Relaxed structures: ZnGeCSe

Hydrostatic pressure was applied to ZnGeCSe. The atoms and the lattice relaxed at each pressure.

ZnGeCSe (I212121), relaxed in WC (SIESTA):
{"group": "I2_12_12_1", "cell": {"a": 4.914, "b": 5.14, "c": 10.686}, "sites": [["C", "4b", 0.25, 0.023, 0.5], ["Ge", "4c", 0, 0.25, 0.5942], ["Se", "4a", 0.239, 0.5, 0.25], ["Zn", "4c", 0, 0.25, 0.0781]]}

ZnGeCSe (I212121), at 5 GPa, relaxed in PBEsol (Quantum ESPRESSO):
{"group": "I2_12_12_1", "cell": {"a": 4.828, "b": 5.034, "c": 10.439}, "sites": [["C", "4b", 0.25, 0.0255, 0.5], ["Ge", "4c", 0, 0.25, 0.5949], ["Se", "4a", 0.2395, 0.5, 0.25], ["Zn", "4c", 0, 0.25, 0.0783]]}

ZnGeCSe (I212121), at 10 GPa, relaxed in PBEsol (Quantum ESPRESSO):
{"group": "I2_12_12_1", "cell": {"a": 4.755, "b": 4.986, "c": 10.306}, "sites": [["C", "4b", 0.25, 0.0257, 0.5], ["Ge", "4c", 0, 0.25, 0.5957], ["Se", "4a", 0.2364, 0.5, 0.25], ["Zn", "4c", 0, 0.25, 0.0776]]}

ZnGeCSe (I212121), at 20 GPa, relaxed in PBEsol (Quantum ESPRESSO):
{"group": "I2_12_12_1", "cell": {"a": 4.623, "b": 4.923, "c": 10.093}, "sites": [["C", "4b", 0.25, 0.0268, 0.5], ["Ge", "4c", 0, 0.25, 0.5977], ["Se", "4a", 0.2301, 0.5, 0.25], ["Zn", "4c", 0, 0.25, 0.0756]]}

ZnGeCSe (I212121), at 20 GPa, relaxed in WC (SIESTA):
{"group": "I2_12_12_1", "cell": {"a": 4.577, "b": 4.995, "c": 10.191}, "sites": [["C", "4b", 0.25, 0.0267, 0.5], ["Ge", "4c", 0, 0.25, 0.5987], ["Se", "4a", 0.224, 0.5, 0.25], ["Zn", "4c", 0, 0.25, 0.0728]]}
